Relaxed structures: GeSi2N4

One point defect at a time was put into GeSi2N4: N vacancy (site 6 of 8); N vacancy (site 7 of 8); Ge vacancy (site 1 of 2). The perfect cell has 28 atoms. Its lattice was held, and the atoms relaxed.

A neutral N vacancy (site 6 of 8) in GeSi2N4 (Pm), 28-atom cell, spin-polarized, relaxed in PBEsol (VASP):
27
Lattice="0 -5.9297 0 7.7629 0 0.0115 -3.8715 2.9649 6.7344" pbc="T T T"
N 5.3 0 0.125
N 5.295 -2.965 0.154
Ge 5.269 -4.461 1.173
Ge 5.269 -1.469 1.173
Si 2.24 -4.428 1.562
Si 2.24 -1.502 1.562
N 1.449 -2.965 2.023
N -1.031 -4.491 2.231
N -1.031 -1.438 2.231
N 3.813 -4.463 2.308
N 3.813 -1.467 2.308
Ge 0.068 0 2.641
Ge -0.23 -2.965 2.751
Si 4.095 -1.479 4.037
Si 4.095 1.479 4.037
N 4.924 -2.965 4.533
N 0.037 0 4.537
N 4.913 0 4.548
N -0.003 -2.965 4.566
N 2.475 -1.479 4.714
N 2.475 1.479 4.714
Si 1.624 -2.965 5.149
Si 1.635 0 5.183
Si -1.399 0 5.541
Si -1.41 -2.965 5.579
N -1.452 -1.485 6.539
N -1.452 1.485 6.539

A neutral N vacancy (site 7 of 8) in GeSi2N4 (Pm), 28-atom cell, spin-polarized, relaxed in PBEsol (VASP):
27
Lattice="0 -5.9297 0 7.7629 0 0.0115 -3.8715 2.9649 6.7344" pbc="T T T"
N 5.322 -2.983 0.125
N 5.322 0.019 0.125
Ge 5.254 -1.482 1.148
Ge 5.394 -4.447 1.224
Si 2.311 -4.447 1.558
Si 2.238 -1.482 1.557
N 1.465 -2.987 2
N 1.465 0.022 2
N -1.063 -1.482 2.236
N 3.892 -4.447 2.314
N 3.819 -1.482 2.287
Ge -0.26 -3.06 2.722
Ge -0.26 0.095 2.722
Si 4.112 -1.482 4.005
Si 4.102 1.482 4.04
N 4.941 -2.967 4.53
N 4.941 0.002 4.53
N 0.004 -2.969 4.559
N 0.004 0.004 4.559
N 2.493 -1.482 4.699
N 2.481 1.482 4.701
Si 1.642 -2.96 5.138
Si 1.642 -0.005 5.138
Si -1.404 -2.963 5.586
Si -1.404 -0.002 5.586
N -1.429 -1.482 6.539
N -1.446 1.482 6.541
